Zr2Rh2Au (P4/mbm)

The starting structure is a calculated one from the Alexandria database (agm003030929).

How was it computed?
Our DFT code relaxed the cell in r2SCAN, with our DFT code's soft PAW datasets, plane waves to 500 eV, Gaussian smearing of 0.1 eV. That geometry also served for the hybrid HSE06 (our DFT code). A copy was also relaxed with PBEsol (our DFT code) and the machine-learned potential PET-OMAD-S.

Computing times, on virtual CPUs of a shared AMD EPYC server
Method | k-points | One run
r2SCAN (our DFT code) | 5×5×11 | 48 s on 1 CPU
r2SCAN (VASP) | 5×5×11 | not given
PBEsol (our DFT code) | 5×5×11 | 38 s on 1 CPU
r2SCAN-L (VASP) | 5×5×11 | not given
r2SCAN+SOC (our DFT code) | 5×5×11 | 95 s on 2 CPUs
HSE06 (our DFT code) | 5×5×10 | 64 s on 8 CPUs
HISS (our DFT code) | 5×5×10 | 60 s on 8 CPUs
PET-OMAD-S | n/a | under 1 s on 1 CPU
PBEsol+DMFT (w2dynamics) | 10×6×6 | not given
One run is the wall time to compute the 10-atom cell from scratch, at fixed geometry with those k-points, plus any analysis of its bands, orbitals and charges, which differs between methods. DMFT's k-points and times are for primitive cells, which can have fewer atoms, and one run covers its bands and all the iterations of its loop.

HSE06 tends to make a metal's bands too wide and its moments too large, so a GGA is often nearer to measurement. The density of states is a broadened average over interpolated bands, and can be 20% or more from the value at the Fermi level itself.

Where are the atoms?
data_Zr2Rh2Au
_symmetry_space_group_name_H-M 'P4/mbm'
_symmetry_Int_Tables_number 127
_cell_length_a 7.429
_cell_length_b 7.429
_cell_length_c 3.247
_cell_angle_alpha 90
_cell_angle_beta 90
_cell_angle_gamma 90
loop_
_atom_site_label
_atom_site_fract_x
_atom_site_fract_y
_atom_site_fract_z
Zr1 0.3325 0.1675 0
Rh1 0.1349 0.3651 0.5
Au1 0 0 0.5

What does the calculation predict?
Property | r2SCAN | HSE06 | PBEsol | PET-OMAD-S
Formation energy (eV/atom) | −0.775 | n/a | −0.712 | −0.749
Volume per atom (Å³) | 17.92 | n/a | 17.50 | 17.46
Bulk modulus (GPa) | n/a | n/a | 174 | 166
Density of states at E_F (states/eV per atom) | 0.67 | 0.57 | 0.72 | n/a
Shear modulus (GPa) | n/a | n/a | 50 | 52
Debye temperature from elasticity (K) | n/a | n/a | 274 | 280

It has no band gap in r2SCAN, and the states at the Fermi level are mainly Zr d and Rh d. It has none in HSE06 or HISS either. Dynamical mean-field theory (PBEsol+DMFT in w2dynamics; U = 4.5 eV and J = 0.67 eV on Rh d) describes the paramagnet at 600 K. Such results depend on U and J. The paramagnet is a Fermi liquid. It has a mass enhancement of 1.0 and no large unscreened d moment.

What is known of its stability?
At 0 K, PBEsol finds it unstable, with imaginary vibration at the zone centre (down to 55i cm⁻¹).